Computed properties of C2Ge3Si7 (Cm)

C2Ge3Si7 was derived from Sn2Ge3Si7 (Cm; itself made from Si by substitution) by replacing Sn by C.

The geometry is from r2SCAN (VASP, 520 eV cutoff) under symmetry constraints.

Computing times, on virtual CPUs of a shared Intel Xeon server
Method | k-points | One run
r2SCAN (VASP) | 9×5×9 | 3.2 min on 12 CPUs
TPSS (VASP) | 9×5×9 | 6.5 min on 6 CPUs
One run is the wall time to compute the 12-atom cell from scratch, at fixed geometry with those k-points, plus any analysis of its bands, orbitals and charges, which differs between methods.

A machine-learned potential finds that this structure, once disturbed, distorts and gains at least 206 meV per atom. The formation energy's elemental references include diamond-cubic C. The density of states is a broadened average over interpolated bands, and can be 20% or more from the value at the Fermi level itself.

{"space_group": "Cm (No. 8)", "abc_angstrom": [18.835, 3.728, 6.046], "angles": [90, 90.16, 90], "sites": [["Si", "2a", 0.5574, 0, 0.9485], ["Si", "2a", 0.436, 0, 0.4392], ["Si", "2a", 0.4419, 0, 0.0581], ["Si", "2a", 0.8845, 0, 0.9319], ["Si", "2a", 0.8673, 0, 0.5488], ["Si", "2a", 0.1338, 0, 0.4487], ["Si", "2a", 0.1163, 0, 0.0672], ["Ge", "2a", 0.5618, 0, 0.5606], ["Ge", "2a", 0.7735, 0, 0.1078], ["Ge", "2a", 0.2269, 0, 0.8903], ["C", "2a", 0.7702, 0, 0.4488], ["C", "2a", 0.2304, 0, 0.5501]]}

In r2SCAN it is unstable against its elements.

Property | r2SCAN
Formation energy (eV/atom) | 0.505
Volume per atom (Å³) | 17.69
Density of states within 0.4 eV of E_F (states/eV per atom) | 0.13

It has no band gap in r2SCAN, and the states at the Fermi level are mainly Si p, Ge p and C p. The tight-binding model GFN1-xTB disagrees on the volume per atom, giving 19.07 Å³. The machine-learned potential SevenNet-l3i5 has no result, as it relaxes the crystal to another structure.